Relaxed structures from a DFT study of As on Ta's site in LiTaO3 (R3c)

They can include metastable forms and reference structures, such as a clean host or a free molecule. Learned potentials proposed many of the starting structures, and made any amorphous part.

A periodic cell (AsLi38O114Ta37, charge -2), relaxed in r2SCAN:
190
Lattice="7.706 10.3812 4.6005 12.8434 -1.483 -4.6005 -5.1374 11.8642 -4.6005" pbc="T T T"
Li 7.702 10.39 -8.87
O 8.631 11.859 -7.652
O 8.523 8.84 -7.648
O 5.963 10.443 -7.648
Li 5.195 8.893 -6.838
Li 10.246 8.947 -6.835
Li 7.678 13.3 -6.843
Ta 10.259 5.94 -6.18
Ta 2.586 10.386 -6.18
Ta 10.274 14.809 -6.18
As 7.705 10.379 -5.949
O 12.21 3.01 -5.216
O 9.278 4.605 -5.209
O 6.791 5.728 -5.211
O 11.916 5.719 -5.218
O 4.5 7.469 -5.201
O 9.629 7.46 -5.196
O 1.567 9.065 -5.216
O 11.832 9.057 -5.199
O -0.927 10.166 -5.217
O 4.217 10.176 -5.195
O 1.921 11.907 -5.211
O 12.194 11.914 -5.211
O 4.136 13.498 -5.21
O 9.274 13.503 -5.196
O 6.789 14.613 -5.201
O 11.922 14.628 -5.21
O 9.638 16.356 -5.218
O 11.838 17.964 -5.216
O 6.742 9.038 -5.077
O 9.352 10.214 -5.077
O 7.025 11.884 -5.072
Li 10.283 2.952 -4.557
Li 2.577 7.428 -4.553
Li 12.826 7.411 -4.553
Li -0.012 11.861 -4.557
Li 7.717 16.296 -4.553
Li 12.851 16.323 -4.556
Li 7.711 7.414 -4.544
Li 5.134 11.856 -4.544
Li 10.271 11.866 -4.545
Ta 10.265 -0.035 -3.87
Ta 7.712 4.444 -3.874
Ta 12.846 4.447 -3.881
Ta -0.003 8.893 -3.88
Ta 5.167 8.905 -3.86
Ta 10.252 8.918 -3.86
Ta 2.563 13.342 -3.873
Ta 7.697 13.315 -3.86
Ta -2.593 13.368 -3.87
Ta 12.842 13.352 -3.873
Ta 10.273 17.798 -3.88
Ta 15.445 17.806 -3.87
O 8.575 -0.19 -2.928
O 5.797 1.534 -2.923
O 10.91 1.519 -2.898
O 3.587 3.132 -2.929
O 8.708 3.123 -2.911
O 13.848 3.131 -2.909
O 11.201 4.234 -2.916
O 6.064 4.251 -2.925
O 3.215 5.98 -2.911
O 8.351 5.978 -2.908
O 13.492 5.979 -2.92
O 1.001 7.571 -2.918
O 6.121 7.557 -2.867
O 11.284 7.566 -2.903
O -1.643 8.686 -2.909
O 3.481 8.688 -2.905
O 8.63 8.679 -2.872
O 13.762 8.692 -2.91
O 0.636 10.428 -2.917
O 5.77 10.43 -2.872
O 10.944 10.419 -2.867
O 16.041 10.437 -2.931
O -1.571 12.035 -2.895
O 3.571 12.023 -2.907
O 8.718 12.032 -2.871
O 13.835 12.022 -2.924
O 0.92 13.141 -2.912
O 11.196 13.14 -2.907
O 6.054 13.166 -2.866
O 16.322 13.15 -2.923
O -1.883 14.912 -2.928
O 3.219 14.868 -2.925
O 8.353 14.886 -2.905
O 13.49 14.876 -2.913
O 16.425 16.418 -2.927
O 0.999 16.457 -2.922
O 6.14 16.47 -2.909
O 11.281 16.479 -2.915
O 3.489 17.571 -2.931
O 8.625 17.592 -2.919
O 13.778 17.585 -2.897
O 10.913 19.324 -2.91
Li 7.705 1.484 -2.257
Li 0.002 5.928 -2.255
Li 10.277 5.922 -2.259
Li 15.411 5.932 -2.254
Li 2.561 10.38 -2.259
Li 0.003 14.826 -2.257
Li 10.279 14.833 -2.258
Li 15.408 14.826 -2.259
Li 7.704 19.275 -2.254
Li 5.131 5.92 -2.245
Li 7.705 10.379 -2.249
Li 12.854 10.378 -2.244
Li 5.131 14.838 -2.243
Ta 10.287 2.943 -1.576
Ta 0.015 2.952 -1.564
Ta 5.142 2.962 -1.572
Ta 2.575 7.426 -1.58
Ta 7.698 7.404 -1.558
Ta 12.829 7.412 -1.579
Ta 17.984 7.431 -1.565
Ta -0.023 11.86 -1.576
Ta 5.134 11.874 -1.558
Ta 10.287 11.859 -1.558
Ta 15.412 11.866 -1.572
Ta 2.566 16.309 -1.571
Ta 7.715 16.299 -1.579
Ta 12.855 16.332 -1.576
Ta 5.12 20.753 -1.564
O 1.703 2.792 -0.693
O 17.281 8.975 -0.692
O 17.049 11.687 -0.652
O 1.905 17.816 -0.651
O 4.138 19.373 -0.691
O 1.945 0.046 -0.623
O 4.169 1.637 -0.649
O 6.799 2.761 -0.621
O 4.499 4.505 -0.625
O 9.641 4.489 -0.622
O 1.567 6.093 -0.618
O 6.711 6.075 -0.596
O 11.848 6.076 -0.615
O 4.215 7.205 -0.611
O 9.356 7.201 -0.608
O 14.489 7.206 -0.618
O 1.911 8.947 -0.617
O 7.06 8.942 -0.603
O 12.203 8.944 -0.611
O 4.129 10.542 -0.607
O 9.276 10.539 -0.602
O 14.399 10.54 -0.623
O 19.542 10.554 -0.62
O 1.638 11.651 -0.622
O 6.784 11.659 -0.603
O 11.933 11.67 -0.597
O 4.477 13.395 -0.597
O 9.636 13.398 -0.609
O 14.76 13.403 -0.621
O 1.563 14.976 -0.62
O 6.704 14.991 -0.609
O 11.843 15.001 -0.62
O 4.222 16.096 -0.624
O 9.363 16.117 -0.616
O 7.065 17.841 -0.618
O 1.638 20.538 -0.623
Li 7.72 4.437 0.045
Li 2.582 4.456 0.033
Li 15.398 8.902 0.034
Li 2.555 13.338 0.045
Li 12.846 13.361 0.044
Li 5.139 17.777 0.034
Li 5.131 8.895 0.05
Li 10.28 8.89 0.051
Li 7.71 13.351 0.051
Ta 5.135 5.929 0.738
Ta 10.278 5.926 0.725
Ta 2.563 10.378 0.725
Ta 7.706 10.379 0.735
Ta 12.845 10.379 0.739
Ta 5.137 14.83 0.739
Ta 10.277 14.833 0.725
O 3.488 5.735 1.689
O 5.779 7.465 1.677
O 10.929 7.46 1.666
O 3.565 9.049 1.667
O 8.706 9.049 1.681
O 13.837 9.05 1.69
O 6.053 10.179 1.679
O 11.194 10.169 1.678
O 8.358 11.912 1.679
O 6.144 13.506 1.68
O 8.623 14.631 1.666
O 5.793 16.356 1.688
Li 7.702 7.397 2.346
Li 5.125 11.872 2.345
Li 10.289 11.866 2.346

A periodic cell (AsLi38O114Ta37, charge -1, atomic moments summing to 0.9 μB), relaxed in r2SCAN:
190
Lattice="7.706 10.3812 4.6005 12.8434 -1.483 -4.6005 -5.1374 11.8642 -4.6005" pbc="T T T"
Li 7.708 10.388 -8.946
O 8.407 8.905 -7.535
O 6.075 10.511 -7.534
O 8.632 11.73 -7.538
Li 7.688 13.299 -6.851
Li 5.189 8.905 -6.847
Li 10.237 8.936 -6.845
Ta 10.266 5.932 -6.181
Ta 2.573 10.384 -6.18
Ta 10.276 14.821 -6.18
As 7.703 10.379 -6.011
O 12.203 3.013 -5.219
O 9.277 4.604 -5.214
O 6.79 5.727 -5.219
O 11.921 5.723 -5.22
O 4.515 7.474 -5.218
O 9.627 7.458 -5.208
O 1.564 9.059 -5.219
O 6.75 9.085 -5.179
O 11.819 9.071 -5.215
O -0.924 10.171 -5.218
O 4.213 10.179 -5.207
O 9.303 10.2 -5.178
O 1.919 11.91 -5.217
O 7.06 11.853 -5.176
O 12.194 11.916 -5.22
O 4.133 13.5 -5.218
O 9.276 13.505 -5.207
O 6.783 14.597 -5.218
O 11.922 14.629 -5.216
O 9.632 16.36 -5.22
O 11.838 17.958 -5.217
Li 10.275 2.952 -4.561
Li 2.579 7.421 -4.565
Li 7.707 7.426 -4.58
Li 12.83 7.419 -4.564
Li -0.011 11.867 -4.561
Li 5.146 11.853 -4.579
Li 10.262 11.857 -4.581
Li 7.706 16.297 -4.565
Li 12.853 16.318 -4.56
Ta 7.703 4.447 -3.875
Ta 12.841 4.445 -3.878
Ta -0.005 8.897 -3.878
Ta 5.152 8.913 -3.878
Ta 10.25 8.903 -3.878
Ta 2.567 13.347 -3.874
Ta 7.71 13.323 -3.879
Ta 12.842 13.345 -3.874
Ta 10.275 17.796 -3.877
Ta 10.287 -0.031 -3.85
Ta -2.602 13.348 -3.85
Ta 15.428 17.823 -3.85
O 8.604 -0.201 -2.92
O 5.784 1.531 -2.922
O 10.914 1.532 -2.914
O 3.575 3.129 -2.922
O 8.706 3.124 -2.916
O 13.841 3.126 -2.912
O 6.059 4.246 -2.923
O 11.196 4.241 -2.916
O 3.214 5.983 -2.922
O 8.351 5.979 -2.915
O 13.484 5.982 -2.922
O 1.004 7.575 -2.92
O 6.142 7.574 -2.916
O 11.268 7.583 -2.915
O -1.647 8.694 -2.913
O 3.499 8.693 -2.917
O 8.624 8.691 -2.896
O 13.758 8.692 -2.921
O 0.641 10.427 -2.917
O 5.781 10.429 -2.896
O 10.916 10.431 -2.918
O 16.049 10.43 -2.924
O -1.565 12.026 -2.91
O 3.568 12.022 -2.913
O 8.707 12.023 -2.894
O 13.84 12.023 -2.922
O 0.919 13.142 -2.918
O 6.055 13.137 -2.917
O 11.194 13.142 -2.914
O 16.329 13.142 -2.922
O -1.908 14.894 -2.921
O 3.214 14.874 -2.924
O 8.345 14.866 -2.918
O 13.488 14.876 -2.918
O 1.001 16.469 -2.92
O 6.14 16.468 -2.919
O 11.275 16.474 -2.915
O 16.418 16.45 -2.918
O 3.489 17.583 -2.923
O 8.624 17.586 -2.921
O 13.764 17.585 -2.913
O 10.919 19.323 -2.913
Li 7.702 1.481 -2.263
Li 0.001 5.929 -2.259
Li 5.137 5.93 -2.263
Li 10.273 5.929 -2.262
Li 15.409 5.933 -2.259
Li 2.566 10.379 -2.262
Li 7.704 10.379 -2.253
Li 12.841 10.38 -2.262
Li 0.001 14.829 -2.262
Li 5.134 14.827 -2.262
Li 10.273 14.829 -2.262
Li 15.41 14.826 -2.263
Li 7.702 19.275 -2.259
Ta 0.002 2.953 -1.566
Ta 5.132 2.958 -1.568
Ta 10.275 2.954 -1.58
Ta 2.572 7.417 -1.579
Ta 7.701 7.409 -1.573
Ta 12.837 7.415 -1.579
Ta 17.987 7.42 -1.566
Ta -0.011 11.866 -1.58
Ta 5.136 11.867 -1.573
Ta 10.278 11.86 -1.573
Ta 15.419 11.86 -1.567
Ta 2.565 16.319 -1.567
Ta 7.706 16.305 -1.579
Ta 12.851 16.318 -1.58
Ta 5.125 20.764 -1.565
O 1.927 0.045 -0.609
O 4.143 1.644 -0.629
O 1.66 2.768 -0.634
O 6.79 2.759 -0.621
O 4.494 4.502 -0.622
O 9.637 4.492 -0.62
O 1.57 6.092 -0.617
O 6.703 6.086 -0.614
O 11.842 6.087 -0.62
O 4.218 7.21 -0.619
O 9.352 7.204 -0.616
O 14.486 7.211 -0.618
O 1.919 8.946 -0.622
O 7.061 8.943 -0.611
O 12.195 8.946 -0.618
O 17.323 8.952 -0.634
O 4.131 10.542 -0.615
O 9.274 10.54 -0.609
O 14.403 10.538 -0.62
O 19.548 10.543 -0.607
O 1.64 11.653 -0.62
O 6.783 11.658 -0.61
O 11.925 11.659 -0.615
O 17.053 11.662 -0.63
O 4.489 13.396 -0.615
O 9.634 13.396 -0.617
O 14.765 13.399 -0.621
O 1.563 14.984 -0.62
O 6.704 14.985 -0.617
O 11.841 14.997 -0.618
O 4.221 16.101 -0.621
O 9.355 16.11 -0.622
O 1.922 17.834 -0.63
O 7.06 17.839 -0.619
O 4.136 19.422 -0.632
O 1.643 20.549 -0.611
Li 2.574 4.445 0.038
Li 7.71 4.443 0.04
Li 5.135 8.898 0.045
Li 10.273 8.893 0.046
Li 15.41 8.902 0.038
Li 2.562 13.343 0.04
Li 7.709 13.345 0.045
Li 12.844 13.351 0.04
Li 5.132 17.789 0.038
Ta 5.136 5.93 0.728
Ta 10.274 5.931 0.725
Ta 2.566 10.378 0.724
Ta 7.704 10.379 0.731
Ta 12.841 10.379 0.729
Ta 5.136 14.828 0.728
Ta 10.272 14.829 0.724
O 3.487 5.731 1.683
O 5.781 7.464 1.68
O 10.919 7.462 1.678
O 3.568 9.056 1.68
O 8.705 9.054 1.685
O 13.84 9.053 1.684
O 6.054 10.178 1.684
O 11.192 10.175 1.683
O 8.353 11.911 1.683
O 6.139 13.504 1.684
O 8.625 14.624 1.679
O 5.787 16.359 1.682
Li 7.703 7.406 2.352
Li 5.129 11.866 2.351
Li 10.279 11.867 2.351

A periodic cell (AsLi38O114Ta37, charge +1, atomic moments summing to 0.8 μB), relaxed in r2SCAN:
190
Lattice="7.706 10.3812 4.6005 12.8434 -1.483 -4.6005 -5.1374 11.8642 -4.6005" pbc="T T T"
Li 7.707 10.378 -9.189
O 8.278 9.038 -7.461
O 6.213 10.558 -7.459
O 8.601 11.588 -7.453
Li 5.137 8.895 -6.9
Li 10.242 8.888 -6.877
Li 7.693 13.331 -6.851
As 7.663 10.451 -6.322
Ta 10.283 5.926 -6.185
Ta 2.566 10.381 -6.185
Ta 10.278 14.834 -6.183
O 4.58 7.51 -5.257
O 6.832 9.193 -5.294
O 9.163 10.192 -5.289
O 7.102 11.851 -5.333
O 12.198 3.021 -5.227
O 9.276 4.609 -5.227
O 6.804 5.725 -5.233
O 11.93 5.735 -5.225
O 9.633 7.467 -5.23
O 1.581 9.055 -5.22
O 11.764 9.106 -5.25
O -0.911 10.176 -5.228
O 4.237 10.18 -5.238
O 1.929 11.909 -5.226
O 12.193 11.925 -5.232
O 4.128 13.505 -5.228
O 9.287 13.506 -5.224
O 6.781 14.591 -5.245
O 11.928 14.632 -5.227
O 9.631 16.363 -5.227
O 11.844 17.953 -5.224
Li 10.273 2.969 -4.572
Li 2.596 7.409 -4.588
Li 7.718 7.434 -4.627
Li 12.843 7.432 -4.586
Li 0.003 11.865 -4.576
Li 5.17 11.857 -4.626
Li 10.252 11.864 -4.575
Li 7.701 16.294 -4.575
Li 12.859 16.318 -4.574
Ta 10.283 0.021 -3.887
Ta 12.837 4.447 -3.876
Ta 7.709 4.452 -3.882
Ta 0.001 8.895 -3.885
Ta 5.124 8.933 -3.879
Ta 10.276 8.853 -3.871
Ta -2.568 13.335 -3.883
Ta 2.577 13.349 -3.881
Ta 7.711 13.305 -3.922
Ta 12.84 13.348 -3.888
Ta 10.283 17.785 -3.876
Ta 15.41 17.838 -3.862
O 6.176 7.604 -2.981
O 10.892 10.437 -2.974
O 6.05 13.107 -2.975
O 8.653 -0.216 -2.917
O 5.773 1.529 -2.922
O 10.923 1.542 -2.938
O 3.567 3.127 -2.92
O 8.709 3.121 -2.929
O 13.84 3.127 -2.92
O 6.059 4.241 -2.923
O 11.191 4.248 -2.921
O 3.218 5.993 -2.941
O 8.357 5.98 -2.927
O 13.484 5.982 -2.922
O 1.014 7.58 -2.924
O 11.264 7.574 -2.924
O -1.643 8.694 -2.926
O 3.513 8.705 -2.932
O 8.628 8.707 -2.924
O 13.753 8.685 -2.94
O 0.637 10.428 -2.918
O 5.801 10.434 -2.924
O 16.057 10.426 -2.923
O -1.581 12.014 -2.928
O 3.563 12.021 -2.922
O 8.709 12.011 -2.929
O 13.85 12.027 -2.924
O 0.91 13.142 -2.931
O 11.2 13.146 -2.924
O 16.339 13.137 -2.922
O 8.325 14.84 -2.943
O -1.943 14.865 -2.919
O 3.207 14.882 -2.922
O 13.497 14.885 -2.93
O 1.008 16.489 -2.921
O 6.14 16.472 -2.932
O 11.283 16.471 -2.913
O 16.416 16.516 -2.909
O 3.492 17.6 -2.919
O 8.631 17.577 -2.929
O 13.76 17.601 -2.936
O 10.92 19.323 -2.925
Li 7.704 1.478 -2.268
Li 0.001 5.935 -2.27
Li 5.146 5.948 -2.291
Li 10.271 5.925 -2.256
Li 15.415 5.929 -2.27
Li 2.562 10.383 -2.265
Li 7.711 10.383 -2.267
Li 12.832 10.378 -2.287
Li -0.001 14.842 -2.273
Li 5.142 14.819 -2.289
Li 10.262 14.823 -2.277
Li 15.425 14.836 -2.275
Li 7.71 19.271 -2.269
Ta -0.009 2.969 -1.585
Ta 5.136 2.971 -1.582
Ta 10.267 2.97 -1.583
Ta 2.564 7.402 -1.578
Ta 7.706 7.42 -1.592
Ta 12.868 7.411 -1.569
Ta 17.985 7.409 -1.583
Ta 0.003 11.882 -1.598
Ta 5.142 11.87 -1.591
Ta 10.274 11.858 -1.591
Ta 15.407 11.864 -1.586
Ta 2.571 16.328 -1.573
Ta 7.704 16.3 -1.594
Ta 12.864 16.3 -1.592
Ta 5.146 20.771 -1.584
O 1.919 0.056 -0.626
O 4.114 1.653 -0.603
O 1.616 2.747 -0.585
O 6.777 2.757 -0.622
O 4.49 4.497 -0.623
O 9.632 4.496 -0.622
O 1.573 6.091 -0.619
O 6.696 6.099 -0.643
O 11.844 6.098 -0.624
O 4.223 7.215 -0.635
O 9.352 7.208 -0.631
O 14.501 7.216 -0.619
O 1.932 8.947 -0.633
O 7.063 8.948 -0.628
O 12.201 8.944 -0.63
O 17.365 8.931 -0.589
O 9.275 10.542 -0.624
O 14.418 10.539 -0.62
O 19.548 10.534 -0.621
O 4.129 10.55 -0.629
O 11.928 11.644 -0.641
O 17.064 11.641 -0.61
O 1.626 11.655 -0.617
O 6.785 11.661 -0.626
O 4.499 13.403 -0.637
O 9.643 13.392 -0.628
O 14.773 13.393 -0.624
O 1.568 15 -0.622
O 6.704 14.982 -0.627
O 11.852 15.009 -0.614
O 4.219 16.114 -0.62
O 9.357 16.095 -0.638
O 7.072 17.834 -0.627
O 1.951 17.866 -0.602
O 4.142 19.481 -0.58
O 1.657 20.564 -0.627
Li 2.565 4.44 0.039
Li 7.702 4.452 0.032
Li 5.139 8.905 0.027
Li 10.274 8.897 0.03
Li 15.428 8.899 0.039
Li 2.571 13.349 0.028
Li 7.713 13.343 0.025
Li 12.843 13.342 0.03
Li 5.137 17.807 0.032
Ta 5.137 5.936 0.712
Ta 10.273 5.936 0.72
Ta 2.571 10.38 0.717
Ta 7.706 10.381 0.719
Ta 12.845 10.381 0.713
Ta 5.138 14.832 0.712
Ta 10.273 14.831 0.716
O 3.49 5.723 1.669
O 5.783 7.465 1.675
O 10.916 7.464 1.683
O 3.571 9.064 1.685
O 8.712 9.062 1.68
O 13.856 9.061 1.677
O 6.057 10.175 1.676
O 11.2 10.18 1.677
O 8.348 11.917 1.676
O 6.137 13.51 1.681
O 8.633 14.625 1.684
O 5.778 16.367 1.673
Li 7.709 7.423 2.34
Li 5.138 11.859 2.329
Li 10.268 11.865 2.33

A periodic cell (AsLi16O48Ta15, charge +2, net moment 2 μB), relaxed in HSE06:
80
Lattice="5.1374 -8.8982 0 -5.1374 -8.8982 0 -5.1374 -2.9661 -9.201" pbc="T T T"
Li -7.683 -16.29 -9.154
Li -2.594 -16.31 -9.154
Li -5.119 -11.892 -9.161
Ta -5.14 -14.828 -8.477
Ta -7.714 -10.392 -8.482
Ta -2.558 -10.38 -8.48
Ta -5.142 -5.92 -8.482
O -4.267 -19.542 -7.471
O -4.11 -16.103 -7.492
O -6.759 -15.074 -7.499
O -1.614 -15.022 -7.502
O -4.539 -13.29 -7.502
O -6.732 -11.677 -7.492
O -1.487 -11.715 -7.476
O -4.181 -10.613 -7.502
O -7.102 -8.855 -7.506
O -1.926 -8.876 -7.506
O -4.123 -7.211 -7.499
O -4.517 -4.325 -7.474
Li -5.116 -17.728 -6.919
Li -7.67 -13.403 -6.908
Li -2.631 -13.364 -6.924
Li -5.137 -8.898 -6.843
As -0.001 -11.863 -6.476
Ta -2.536 -16.319 -6.181
Ta -5.149 -11.838 -6.179
Ta -2.585 -7.441 -6.178
O -0.822 -13.007 -5.283
O -0.592 -10.565 -5.289
O -3.718 -3.1 -5.289
O -3.577 -17.592 -5.198
O -3.097 -14.717 -5.235
O -6.235 -13.123 -5.225
O -3.526 -12.092 -5.192
O -5.772 -10.317 -5.219
O -3.575 -8.736 -5.212
O -0.92 -7.736 -5.23
O -6.052 -7.622 -5.212
O -3.165 -5.891 -5.204
Li -5.133 -14.834 -4.672
Li -2.583 -10.406 -4.574
Li 2.557 -10.353 -4.572
Li -5.099 -5.937 -4.567
Ta -5.14 -8.896 -3.863
Ta -2.633 -13.326 -3.839
Ta 0.051 -8.847 -3.835
Ta -2.55 -4.519 -3.833
O -1.612 -9.137 -2.951
O -1.971 -2.921 -2.957
O -1.635 -18.01 -2.903
O -1.548 -14.616 -2.945
O -4.218 -13.556 -2.878
O 0.937 -13.557 -2.912
O -1.936 -11.814 -2.914
O -4.131 -10.197 -2.895
O 1.004 -10.204 -2.909
O -4.507 -7.362 -2.909
O 0.646 -7.358 -2.877
O -1.559 -5.775 -2.873
Li -2.517 -16.309 -2.289
Li 0 -11.867 -2.275
Li -2.591 -7.464 -2.3
Li -0.029 -2.924 -2.302
Ta -0.004 -14.815 -1.58
Ta -2.549 -10.386 -1.583
Ta 2.559 -10.398 -1.582
Ta 0.003 -5.931 -1.504
O -1.022 -16.133 -0.629
O -0.629 -13.294 -0.614
O -3.561 -11.655 -0.569
O 1.569 -11.693 -0.607
O -0.925 -10.588 -0.608
O 1.967 -8.872 -0.578
O -3.176 -8.83 -0.632
O -1.005 -7.234 -0.566
O -3.53 -6.15 -0.569
O 1.641 -6.151 -0.572
O -0.621 -4.4 -0.572
O -0.923 -1.718 -0.629
Li -5.136 -8.898 -0.172

A periodic cell (AsLi16O48Ta15, charge +1, net moment 1 μB), relaxed in HSE06:
80
Lattice="5.1374 -8.8982 0 -5.1374 -8.8982 0 -5.1374 -2.9661 -9.201" pbc="T T T"
Li -5.123 -11.893 -9.177
Li -7.696 -7.419 -9.169
Li -2.564 -7.393 -9.161
Ta -5.141 -14.842 -8.472
Ta -7.724 -10.403 -8.465
Ta -2.562 -10.372 -8.486
Ta -5.136 -5.884 -8.466
O -4.132 -16.13 -7.49
O -6.775 -15.047 -7.514
O -1.635 -15.05 -7.538
O -4.526 -13.299 -7.509
O -6.724 -11.69 -7.485
O -4.19 -10.609 -7.513
O -7.092 -8.867 -7.511
O -1.949 -8.849 -7.531
O -4.128 -7.193 -7.498
O -4.595 -4.306 -7.481
O -4.239 -19.577 -7.428
O -1.51 -11.684 -7.446
Li -2.584 -13.374 -6.908
Li -5.13 -8.885 -6.859
Li -2.611 -4.477 -6.888
Li -0.018 -8.909 -6.846
As -0.086 -11.787 -6.33
Ta -2.54 -16.324 -6.186
Ta -5.137 -11.856 -6.183
Ta -2.571 -7.423 -6.18
O -0.825 -13.011 -5.26
O -0.595 -10.366 -5.338
O -3.728 -3.196 -5.26
O -3.549 -17.597 -5.192
O -3.096 -14.732 -5.249
O -6.207 -13.13 -5.213
O -3.496 -12.09 -5.211
O -5.757 -10.33 -5.219
O -3.57 -8.726 -5.22
O -6.045 -7.628 -5.224
O -0.925 -7.648 -5.229
O -3.182 -5.882 -5.206
Li -5.095 -14.865 -4.602
Li -2.526 -10.39 -4.632
Li -5.117 -5.908 -4.635
Li 2.569 -10.35 -4.541
Ta -2.579 -13.324 -3.866
Ta -5.128 -8.9 -3.866
Ta 0 -8.932 -3.915
Ta -2.545 -4.519 -3.838
O -1.528 -14.629 -2.952
O -1.638 -9.143 -2.955
O -1.965 -2.921 -2.96
O -1.63 -18.011 -2.91
O -4.181 -13.581 -2.919
O 0.956 -13.569 -2.888
O -1.931 -11.816 -2.904
O -4.132 -10.208 -2.9
O 1.011 -10.212 -2.921
O -4.495 -7.37 -2.908
O 0.602 -7.396 -2.917
O -1.567 -5.782 -2.881
Li -2.562 -16.325 -2.327
Li 0.006 -11.87 -2.278
Li -2.576 -7.469 -2.278
Li -0.011 -2.959 -2.28
Ta -0.004 -14.836 -1.575
Ta -2.552 -10.385 -1.581
Ta 2.56 -10.395 -1.583
Ta 0.01 -5.962 -1.542
O -1.007 -16.152 -0.614
O -0.629 -13.304 -0.616
O -3.564 -11.657 -0.578
O 1.566 -11.696 -0.612
O -0.922 -10.592 -0.614
O 1.965 -8.873 -0.585
O -3.18 -8.837 -0.623
O -1.006 -7.24 -0.565
O -3.529 -6.164 -0.561
O 1.658 -6.167 -0.604
O -0.591 -4.416 -0.61
O -0.927 -1.72 -0.638
Li -5.136 -8.917 -0.027

A periodic cell (AsLi16O48Ta15), relaxed in HSE06:
80
Lattice="5.1374 -8.8982 0 -5.1374 -8.8982 0 -5.1374 -2.9661 -9.201" pbc="T T T"
Li -5.127 -11.852 -9.181
Li -7.691 -7.428 -9.179
Li -2.578 -7.422 -9.182
Li -0.001 -11.86 -9.126
Ta -5.139 -14.832 -8.472
Ta -7.736 -10.404 -8.461
Ta -2.535 -10.399 -8.46
Ta -5.137 -5.894 -8.461
O -4.141 -16.14 -7.504
O -1.636 -15.055 -7.531
O -6.769 -15.033 -7.509
O -4.495 -13.307 -7.512
O -6.691 -11.686 -7.525
O -4.179 -10.61 -7.512
O -7.096 -8.865 -7.516
O -1.941 -8.843 -7.537
O -4.131 -7.216 -7.51
O -4.211 -19.598 -7.426
O -1.464 -11.648 -7.429
O -4.585 -4.346 -7.425
Li -2.502 -13.335 -6.86
Li -0.011 -8.956 -6.855
Li -5.137 -8.9 -6.885
Li -2.616 -4.415 -6.858
Ta -2.566 -16.316 -6.185
Ta -5.135 -11.868 -6.184
As 0.001 -11.861 -6.203
Ta -2.569 -7.419 -6.186
O -0.964 -13.075 -5.283
O -0.563 -10.421 -5.277
O -3.61 -3.196 -5.276
O -3.557 -17.616 -5.207
O -3.16 -14.767 -5.236
O -6.169 -13.154 -5.229
O -3.515 -12.067 -5.199
O -5.764 -10.332 -5.231
O -3.571 -8.726 -5.224
O -0.933 -7.67 -5.231
O -6.065 -7.628 -5.223
O -3.194 -5.901 -5.212
Li -0.007 -14.787 -4.629
Li -2.53 -10.389 -4.616
Li 2.537 -10.41 -4.625
Li 0.006 -5.933 -4.574
Ta -2.537 -13.322 -3.915
Ta -5.14 -8.9 -3.876
Ta 0.008 -8.939 -3.913
Ta -2.605 -4.437 -3.912
O -1.532 -14.642 -2.954
O -1.639 -9.144 -2.955
O -1.956 -2.902 -2.959
O -1.632 -18.004 -2.912
O -4.156 -13.581 -2.92
O 0.94 -13.563 -2.899
O -1.937 -11.821 -2.902
O -4.137 -10.206 -2.908
O 1.007 -10.204 -2.897
O -4.499 -7.375 -2.913
O 0.597 -7.403 -2.922
O -1.57 -5.715 -2.919
Li 0.002 -11.867 -2.276
Li -2.554 -7.411 -2.287
Li 2.558 -7.406 -2.286
Li 0.001 -2.981 -2.291
Ta -0.004 -14.835 -1.584
Ta -2.565 -10.378 -1.583
Ta 2.574 -10.391 -1.584
Ta 0.001 -5.932 -1.585
O -1.007 -16.144 -0.617
O -0.63 -13.303 -0.621
O -3.565 -11.655 -0.575
O 1.572 -11.695 -0.616
O -0.929 -10.588 -0.615
O 1.973 -8.877 -0.578
O -3.196 -8.847 -0.617
O -1.031 -7.219 -0.608
O -3.534 -6.16 -0.572
O 1.633 -6.187 -0.606
O -0.594 -4.396 -0.607
O -0.924 -1.702 -0.614
